Relaxed structures: Ga6AlAs4Sb3

One point defect at a time was put into Ga6AlAs4Sb3: Ga vacancy (site 6 of 6); Ga-on-As antisite (site 3 of 4); Al interstitial. The perfect cell has 28 atoms. Its lattice was held, and the atoms relaxed.

Ga6AlAs4Sb3 (P1), relaxed in r2SCAN:
28
Lattice="-6.874 2.0782 -0.007 0 8.313 0 1.2372 4.1565 -12.3803" pbc="T T T"
Ga -5.545 6.235 -12.301
Ga -5.545 10.392 -12.301
Sb -1.266 8.313 -11.879
Sb -1.266 12.469 -11.879
Ga -1.972 6.235 -10.457
Ga -1.972 10.392 -10.457
As -4.419 6.234 -10.12
As -4.419 10.391 -10.12
Al -5.098 8.313 -8.934
Al -5.098 12.469 -8.934
As -0.63 6.235 -8.377
As -0.63 10.391 -8.377
Ga -1.146 4.157 -7.085
Ga -1.146 8.313 -7.085
Sb -3.758 4.156 -6.638
Sb -3.758 8.313 -6.638
Ga -4.438 6.235 -5.21
Ga -4.438 10.392 -5.21
As -0.018 4.156 -4.889
As -0.018 8.313 -4.889
Ga -0.7 2.078 -3.683
Ga -0.7 6.235 -3.683
As -3.103 6.234 -3.143
As -3.103 10.391 -3.143
Ga -3.645 4.156 -1.882
Ga -3.645 8.313 -1.882
Sb -6.227 4.157 -1.403
Sb -6.227 8.313 -1.403

Ga6AlAs4Sb3 (P1), relaxed in PBEsol:
28
Lattice="-6.8566 2.0745 -0.0079 0 8.2979 0 1.2325 4.1489 -12.3446" pbc="T T T"
Ga -5.531 6.224 -12.269
Ga -5.531 10.373 -12.269
Sb -1.263 8.298 -11.844
Sb -1.263 12.447 -11.844
Ga -1.967 6.224 -10.427
Ga -1.967 10.373 -10.427
As -4.407 6.223 -10.093
As -4.407 10.372 -10.093
Al -5.087 8.298 -8.91
Al -5.087 12.447 -8.91
As -0.634 6.223 -8.351
As -0.634 10.372 -8.351
Ga -1.143 4.15 -7.065
Ga -1.143 8.299 -7.065
Sb -3.748 4.149 -6.618
Sb -3.748 8.298 -6.618
Ga -4.428 6.224 -5.195
Ga -4.428 10.373 -5.195
As -0.019 4.148 -4.874
As -0.019 8.297 -4.874
Ga -0.7 2.074 -3.675
Ga -0.7 6.223 -3.675
As -3.097 6.223 -3.131
As -3.097 10.372 -3.131
Ga -3.636 4.149 -1.875
Ga -3.636 8.298 -1.875
Sb -6.213 4.149 -1.404
Sb -6.213 8.298 -1.404

Ga6AlAs4Sb3 (P1), relaxed in r2SCAN+D3(BJ)-ATM:
28
Lattice="-6.8469 2.0699 -0.0071 0 8.2795 0 1.2322 4.1397 -12.3311" pbc="T T T"
Ga -5.523 6.21 -12.253
Ga -5.523 10.35 -12.253
Sb -1.261 8.279 -11.831
Sb -1.261 12.419 -11.831
Ga -1.966 6.21 -10.414
Ga -1.966 10.35 -10.414
As -4.403 6.209 -10.079
As -4.403 10.349 -10.079
Al -5.079 8.279 -8.899
Al -5.079 12.419 -8.899
As -0.629 6.21 -8.343
As -0.629 10.349 -8.343
Ga -1.141 4.14 -7.057
Ga -1.141 8.28 -7.057
Sb -3.743 4.14 -6.612
Sb -3.743 8.279 -6.612
Ga -4.421 6.21 -5.188
Ga -4.421 10.35 -5.188
As -0.019 4.139 -4.87
As -0.019 8.279 -4.87
Ga -0.697 2.07 -3.669
Ga -0.697 6.21 -3.669
As -3.09 6.209 -3.13
As -3.09 10.349 -3.13
Ga -3.629 4.14 -1.874
Ga -3.629 8.28 -1.874
Sb -6.202 4.14 -1.4
Sb -6.202 8.28 -1.4

A neutral Ga vacancy (site 6 of 6) in Ga6AlAs4Sb3 (P1), 28-atom cell, relaxed in r2SCAN:
27
Lattice="-6.874 2.0782 -0.007 0 8.313 0 1.2372 4.1565 -12.3803" pbc="T T T"
Ga -5.531 10.432 -12.278
Sb -1.601 12.435 -12.205
Sb -1.274 8.318 -11.927
Ga -2.062 6.194 -10.553
Ga -2.005 10.424 -10.491
As -4.546 6.242 -10.182
As -4.436 10.373 -10.074
Al -5.143 8.294 -8.919
Al -5.097 12.482 -8.914
As -0.692 6.216 -8.438
As -0.637 10.403 -8.397
Ga -1.117 4.166 -7.065
Ga -1.176 8.303 -7.095
Sb -3.726 4.178 -6.597
Sb -3.783 8.314 -6.61
Ga -4.401 10.412 -5.106
Ga -4.306 6.245 -5.045
As 0.073 4.153 -4.871
As 0.002 8.327 -4.881
Ga -0.764 2.107 -3.67
Ga -0.621 6.224 -3.655
As -3.127 10.28 -3.031
As -3.013 6.35 -2.937
Ga -3.592 4.146 -1.991
Sb -6.207 4.169 -1.425
Sb -5.818 8.301 -1.339
Ga -0.053 8.26 -0.035

A neutral Ga vacancy (site 6 of 6) in Ga6AlAs4Sb3 (P1), 28-atom cell, relaxed in PBEsol:
27
Lattice="-6.8566 2.0745 -0.0079 0 8.2979 0 1.2325 4.1489 -12.3446" pbc="T T T"
Ga -5.504 10.441 -12.272
Sb -1.54 12.387 -12.311
Sb -1.257 8.297 -11.904
Ga -2.013 6.132 -10.56
Ga -1.968 10.438 -10.489
As -4.488 6.21 -10.167
As -4.401 10.368 -10.066
Al -5.111 8.276 -8.913
Al -5.073 12.458 -8.872
As -0.682 6.197 -8.427
As -0.639 10.389 -8.377
Ga -1.177 8.287 -7.085
Ga -1.125 4.161 -7.04
Sb -3.782 8.301 -6.581
Sb -3.728 4.181 -6.531
Ga -4.412 10.386 -5.062
Ga -4.349 6.26 -4.991
As -0.026 8.307 -4.859
As 0.019 4.161 -4.828
Ga -0.78 2.092 -3.641
Ga -0.659 6.233 -3.58
As -3.147 10.224 -2.963
As -3.06 6.391 -2.861
Ga -3.587 4.143 -1.988
Sb -6.187 4.15 -1.412
Sb -5.785 8.294 -1.424
Ga -0.029 8.207 -0.029

A neutral Ga vacancy (site 6 of 6) in Ga6AlAs4Sb3 (P1), 28-atom cell, relaxed in r2SCAN+D3(BJ)-ATM:
27
Lattice="-6.8469 2.0699 -0.0071 0 8.2795 0 1.2322 4.1397 -12.3311" pbc="T T T"
Ga -5.507 10.393 -12.234
Sb -1.595 12.379 -12.184
Sb -1.268 8.283 -11.879
Ga -2.053 6.16 -10.52
Ga -1.995 10.385 -10.453
As -4.528 6.214 -10.147
As -4.417 10.334 -10.034
Al -5.122 8.26 -8.887
Al -5.076 12.434 -8.875
As -0.691 6.188 -8.41
As -0.636 10.364 -8.364
Ga -1.173 8.269 -7.072
Ga -1.113 4.15 -7.035
Sb -3.712 4.165 -6.562
Sb -3.77 8.28 -6.583
Ga -4.384 10.368 -5.081
Ga -4.292 6.226 -5.013
As -0.001 8.293 -4.864
As 0.069 4.138 -4.846
Ga -0.764 2.096 -3.653
Ga -0.619 6.203 -3.633
As -3.118 10.227 -3.006
As -3.001 6.337 -2.908
Ga -3.575 4.13 -1.983
Sb -6.181 4.151 -1.419
Sb -5.787 8.269 -1.343
Ga -0.053 8.223 -0.04

A neutral Ga-on-As antisite (site 3 of 4) in Ga6AlAs4Sb3 (P1), 28-atom cell, relaxed in r2SCAN:
28
Lattice="-6.874 2.0782 -0.007 0 8.313 0 1.2372 4.1565 -12.3803" pbc="T T T"
Ga -5.558 6.208 -12.286
Ga -5.561 10.385 -12.324
Sb -1.28 8.289 -11.884
Sb -1.285 12.481 -11.871
Ga -1.982 10.381 -10.462
Ga -1.967 6.236 -10.407
As -4.421 6.236 -10.113
As -4.43 10.389 -10.141
Al -5.113 12.461 -8.95
Al -5.104 8.322 -8.933
As -0.641 10.39 -8.381
As -0.624 6.235 -8.342
Ga -1.16 4.15 -7.08
Ga -1.148 8.322 -7.064
Sb -3.771 4.178 -6.658
Sb -3.762 8.304 -6.636
Ga -4.447 6.232 -5.163
Ga -4.419 10.407 -5.219
As -0.033 4.173 -4.894
As 0.01 8.336 -4.889
Ga -0.691 2.094 -3.687
Ga -0.704 6.263 -3.689
Ga -3.105 6.217 -3.141
As -3.101 10.395 -3.143
Ga -3.64 4.159 -1.9
Ga -3.583 8.303 -1.911
Sb -6.219 4.126 -1.404
Sb -6.193 8.309 -1.429

A neutral Ga-on-As antisite (site 3 of 4) in Ga6AlAs4Sb3 (P1), 28-atom cell, relaxed in PBEsol:
28
Lattice="-6.8566 2.0745 -0.0079 0 8.2979 0 1.2325 4.1489 -12.3446" pbc="T T T"
Ga -5.546 6.192 -12.253
Ga -5.548 10.367 -12.296
Sb -1.277 8.271 -11.85
Sb -1.284 12.459 -11.837
Ga -1.96 6.225 -10.373
Ga -1.978 10.361 -10.434
As -4.408 6.225 -10.085
As -4.419 10.37 -10.117
Al -5.094 8.309 -8.91
Al -5.104 12.437 -8.927
As -0.645 10.371 -8.356
As -0.627 6.224 -8.311
Ga -1.158 4.14 -7.058
Ga -1.146 8.309 -7.043
Sb -3.762 4.176 -6.64
Sb -3.753 8.289 -6.617
Ga -4.406 10.392 -5.205
Ga -4.435 6.223 -5.143
As -0.033 4.169 -4.876
As 0.011 8.325 -4.872
Ga -0.692 2.094 -3.679
Ga -0.708 6.257 -3.683
Ga -3.097 6.197 -3.124
As -3.096 10.375 -3.131
Ga -3.632 4.15 -1.893
Ga -3.569 8.281 -1.91
Sb -6.205 4.115 -1.404
Sb -6.175 8.295 -1.434

A neutral Ga-on-As antisite (site 3 of 4) in Ga6AlAs4Sb3 (P1), 28-atom cell, relaxed in r2SCAN+D3(BJ)-ATM:
28
Lattice="-6.8469 2.0699 -0.0071 0 8.2795 0 1.2322 4.1397 -12.3311" pbc="T T T"
Ga -5.538 10.343 -12.275
Ga -5.536 6.183 -12.239
Sb -1.275 8.257 -11.838
Sb -1.281 12.432 -11.824
Ga -1.96 6.212 -10.364
Ga -1.975 10.34 -10.419
As -4.404 6.211 -10.073
As -4.413 10.347 -10.099
Al -5.085 8.288 -8.898
Al -5.094 12.41 -8.915
As -0.622 6.211 -8.308
As -0.639 10.349 -8.347
Ga -1.156 4.134 -7.052
Ga -1.143 8.29 -7.036
Sb -3.757 4.16 -6.632
Sb -3.747 8.27 -6.61
Ga -4.402 10.364 -5.196
Ga -4.43 6.206 -5.141
As -0.033 4.157 -4.875
As 0.009 8.303 -4.869
Ga -0.689 2.086 -3.674
Ga -0.703 6.237 -3.675
Ga -3.091 6.191 -3.127
As -3.089 10.352 -3.13
Ga -3.624 4.141 -1.893
Ga -3.567 8.267 -1.904
Sb -6.194 4.111 -1.401
Sb -6.168 8.276 -1.426

A neutral Al interstitial in Ga6AlAs4Sb3 (P1), 28-atom cell, relaxed in r2SCAN:
29
Lattice="-6.874 2.0782 -0.007 0 8.313 0 1.2372 4.1565 -12.3803" pbc="T T T"
Ga -5.528 6.241 -12.278
Ga 1.147 8.333 -12.287
Sb -1.261 12.483 -11.866
Sb -1.427 8.263 -11.838
Ga -2.027 6.183 -10.362
Ga -1.903 10.4 -10.284
As -4.46 6.219 -10.093
As -4.436 10.404 -10.137
Al -5.102 8.314 -8.951
Al -5.093 12.465 -8.91
As -0.611 6.238 -8.352
As -0.57 10.392 -8.237
Ga -1.131 8.29 -7.051
Ga -1.111 4.184 -7.04
Sb -3.727 4.178 -6.654
Sb -3.744 8.29 -6.682
Ga -4.435 10.381 -5.324
Ga -4.416 6.244 -5.211
As 0.026 4.186 -4.869
As 0.024 8.3 -4.886
Ga -0.629 2.084 -3.767
Ga -0.685 6.245 -3.699
As -3.034 10.386 -3.321
As -3.095 6.241 -3.111
Ga -3.641 4.022 -1.988
Ga -3.602 8.443 -1.959
Sb -6.271 4.154 -1.421
Sb -6.237 8.342 -1.407
Al -4.321 6.233 -0.462

A neutral Al interstitial in Ga6AlAs4Sb3 (P1), 28-atom cell, relaxed in PBEsol:
29
Lattice="-6.8566 2.0745 -0.0079 0 8.2979 0 1.2325 4.1489 -12.3446" pbc="T T T"
Ga -5.508 6.233 -12.252
Ga 1.072 8.325 -12.253
Sb -1.487 8.242 -11.799
Sb -1.257 12.448 -11.84
Ga -2.025 6.147 -10.325
Ga -1.878 10.382 -10.23
As -4.452 6.202 -10.068
As -4.415 10.389 -10.149
Al -5.08 8.306 -8.95
Al -5.073 12.432 -8.897
As -0.603 6.228 -8.329
As -0.555 10.369 -8.184
Ga -1.096 4.183 -7.013
Ga -1.125 8.266 -7.02
Sb -3.733 8.27 -6.677
Sb -3.71 4.177 -6.641
Ga -4.425 10.36 -5.328
Ga -4.394 6.236 -5.189
As 0.028 8.278 -4.858
As 0.036 4.188 -4.847
Ga -0.614 2.086 -3.761
Ga -0.689 6.23 -3.672
As -3.017 10.37 -3.335
As -3.094 6.232 -3.08
Ga -3.634 4.007 -1.995
Ga -3.581 8.443 -1.963
Sb -6.257 4.164 -1.414
Sb -6.209 8.319 -1.399
Al -4.346 6.233 -0.437

A neutral Al interstitial in Ga6AlAs4Sb3 (P1), 28-atom cell, relaxed in r2SCAN+D3(BJ)-ATM:
29
Lattice="-6.8469 2.0699 -0.0071 0 8.2795 0 1.2322 4.1397 -12.3311" pbc="T T T"
Ga -5.504 6.218 -12.232
Ga 1.123 8.301 -12.241
Sb -1.438 8.229 -11.787
Sb -1.256 12.433 -11.82
Ga -2.021 6.153 -10.316
Ga -1.892 10.361 -10.235
As -4.445 6.192 -10.054
As -4.419 10.363 -10.107
Al -5.079 8.281 -8.923
Al -5.072 12.411 -8.878
As -0.606 6.213 -8.319
As -0.564 10.348 -8.196
Ga -1.101 4.169 -7.01
Ga -1.125 8.254 -7.022
Sb -3.728 8.256 -6.66
Sb -3.71 4.163 -6.629
Ga -4.418 10.338 -5.305
Ga -4.396 6.22 -5.188
As 0.024 8.263 -4.864
As 0.028 4.172 -4.846
Ga -0.622 2.076 -3.756
Ga -0.686 6.218 -3.681
As -3.018 10.342 -3.312
As -3.086 6.218 -3.092
Ga -3.621 4.002 -1.982
Ga -3.584 8.414 -1.953
Sb -6.245 4.141 -1.417
Sb -6.211 8.307 -1.403
Al -4.314 6.212 -0.455
